Relaxed structures: MgSiN2

In MgSiN2, one Si atom in 8 was replaced by Ga or Sb. All runs used one cell of 32 atoms, in which the atoms and the lattice relaxed.

Sb substituting for Si in MgSiN2 (Pna21), 1 in 8, relaxed in PBEsol (VASP):
32
Lattice="-0.0485 5.0492 -5.3859 -0.0065 5.0826 5.4173 6.5139 -5.1014 0.0098" pbc="T T T"
N 2.204 2.999 -4.806
N 5.49 0.333 -3.284
Mg 5.672 2.444 -3.13
Si 2.429 2.534 -3.107
N 3.877 3.323 -2.494
Si 3.985 0.003 -2.403
Mg 0.811 5.103 -2.235
N 1.067 2.988 -2.063
N 4.026 0.659 -0.795
Mg 3.998 -2.628 -0.498
Mg 3.985 2.717 -0.484
N 4.177 5.366 -0.486
Si 0.84 2.438 -0.387
Si 0.791 7.62 -0.364
N 0.673 5.866 -0.327
N 0.662 0.698 -0.237
N 5.846 -2.059 0.227
N 5.86 3.236 0.312
Si 5.664 4.988 0.419
Sb 5.511 -0.029 0.487
Mg 2.469 0.059 0.497
Mg 2.371 5.052 0.482
N 2.189 2.955 0.638
Si 2.42 2.531 2.342
Mg 5.711 2.698 2.35
N 2.584 5.867 2.333
N 5.58 0.636 2.498
N 2.682 0.794 2.468
N 3.814 3.34 3.001
Si 4.09 0.007 3.162
Mg 0.864 5.122 3.245
N 0.998 2.988 3.3
